Crystal record: CaP2O6 (C2/m)

CaP2O6 was modelled from CaV2O6 (C2/m) by replacing V by P.

Method
PBEsol: plane-wave DFT (our DFT code), gave the structure
HSE06: hybrid DFT (our DFT code), relaxed for itself
DD-RSH-CAM+SOC: dielectric-dependent hybrid DFT (our DFT code), at the PBEsol geometry

Computing times, on virtual CPUs of a shared AMD EPYC server
Method | k-points | One run
PBEsol (our DFT code) | 7×7×4 | 31 s on 1 CPU
r2SCAN (our DFT code) | 7×7×4 | 22 s on 1 CPU
DD-RSH-CAM+SOC (our DFT code) | 4×4×2 | 3.6 min on 2 CPUs
HSE06 (our DFT code) | 4×4×3 | 42 s on 1 CPU
RPA@r2SCAN (VASP) | n/a | not given
One run is the wall time to compute the 9-atom cell from scratch, at fixed geometry with those k-points, plus any analysis of its bands, orbitals and charges, which differs between methods. One run of DD-RSH-CAM+SOC (our DFT code) leaves out the run for its permittivity. Semilocal runs correct the energies, forces and stresses of HSE06 (our DFT code) for a coarse k-mesh, and a single run's time leaves them out. The RPA's time for a cell covers about twenty starts of its program, on the primitive cell and several k-meshes, which count as one run.

A machine-learned potential finds that this structure, once disturbed, distorts and gains at least 126 meV per atom. The formation energy's elemental references include orthorhombic P. DD-RSH-CAM is a range-separated dielectric-dependent hybrid on PBE, with full exact exchange at short range and a share 1/ε∞ at long range. Its range is here the published mean, and isn't fitted. By the cell's electronic permittivity in r2SCAN, 1/ε∞ is 37.7%. The HSE06 k-mesh is coarse, which can put its gap about 0.05 eV off.

Structure
The crystal is monoclinic (C2/m). Its primitive cell in POSCAR format:
CaP2O6
1.0
5.3738 -1.8655 0.2378
5.3738 1.8655 0.2378
-1.5005 0 5.9106
O Ca P
6 1 2
Direct
0.1387 0.1387 0.7673
0.8613 0.8613 0.2327
0.2429 0.2429 0.4022
0.7571 0.7571 0.5978
0.387 0.387 0.8187
0.613 0.613 0.1813
0 0 0
0.2554 0.2554 0.6734
0.7446 0.7446 0.3266

Stability
At 0 K, PBEsol finds it unstable, with imaginary vibration at the zone centre (down to 434i cm⁻¹). The RPA's numerical error is about 5 meV per atom in a crystal with a clear gap and 15 in one without, or at times three times that, so it doesn't resolve smaller differences. In RPA@r2SCAN (VASP), at the PBEsol geometry and so with some strain energy, this crystal's formation energy from the elements is −2.484 eV/atom.

Properties
Property | PBEsol | HSE06 | DD-RSH-CAM+SOC
Band gap (eV) | 5.14 | 7.22 | 9.77
Formation energy (eV/atom) | −2.413 | −2.417 | n/a
Volume per atom (Å³) | 13.32 | 13.35 | n/a
Harmonic-mean electron mass (m_e) | 0.513 | 0.492 | n/a
Harmonic-mean hole mass (m_e) | 2.20 | n/a | n/a
Long-wavelength refractive index | 1.67 | n/a | n/a

In PBEsol the gap is indirect; the valence edge is mainly O p; the conduction edge is mainly Ca s, O s and P s.